Relaxed structures: Ti3TlN

In Ti3TlN, a fraction x of the Tl atoms was replaced by Al. Every composition used one cell of 10 atoms with 2 of these sites, and the atoms and the lattice relaxed.

Ti3AlN (Pm-3m), relaxed in PBE (VASP):
{"group": "Pm-3m", "cell": {"a": 4.128}, "sites": [["Al", "1a", 0, 0, 0], ["N", "1b", 0.5, 0.5, 0.5], ["Ti", "3c", 0, 0.5, 0.5]]}
